Computed properties of Ta3NbS4Se4 (P3m1)

Ta3NbS4Se4 was derived from Mo3ReS4Se4 (P3m1; itself made from MoS2 by substitution) by replacing Re by Nb, then replacing Mo by Ta.

Structure relaxed by PBE+D3(BJ) in the program VASP.

Computing times, on virtual CPUs of a shared server
Method | k-points | One run
PBE+D3(BJ) (VASP) | 11×11×1 | 4.3 min on 1 CPU
r2SCAN (VASP) | 11×11×1 | 52 min on 1 CPU
One run is the wall time to compute the 12-atom cell from scratch, at fixed geometry with those k-points, plus any analysis of its bands, orbitals and charges, which differs between methods.

The density of states is a broadened average over interpolated bands, and can be 20% or more from the value at the Fermi level itself. The orbitals' densities at the program's own Fermi level add up to more than the PBE+D3(BJ) density of states. Two such values in three are over 10% too low, and some by half. The formation energy's elemental references include the S8 molecule.

data_Ta3NbS4Se4
_symmetry_space_group_name_H-M 'P3m1'
_symmetry_Int_Tables_number 156
_cell_length_a 3.364
_cell_length_b 3.364
_cell_length_c 24.623
_cell_angle_alpha 90
_cell_angle_beta 90
_cell_angle_gamma 120
loop_
_atom_site_label
_atom_site_fract_x
_atom_site_fract_y
_atom_site_fract_z
S1 0 0 0.3093
S2 0.3333 0.6667 0.1954
S3 0.3333 0.6667 0.6855
S4 0.3333 0.6667 0.5602
Se1 0 0 0.4411
Se2 0.3333 0.6667 0.0638
Se3 0 0 0.8031
Se4 0 0 0.9417
Ta1 0 0 0.1342
Ta2 0.3333 0.6667 0.3707
Ta3 0.3333 0.6667 0.8722
Nb1 0 0 0.6228

Method | Formation energy (eV/atom) | Volume per atom (Å³) | Density of states within 0.4 eV of E_F (states/eV per atom)
PBE+D3(BJ) | −0.978 | 20.11 | 0.65

It has no band gap in PBE+D3(BJ), and the states at the Fermi level are mainly Ta d and Nb d.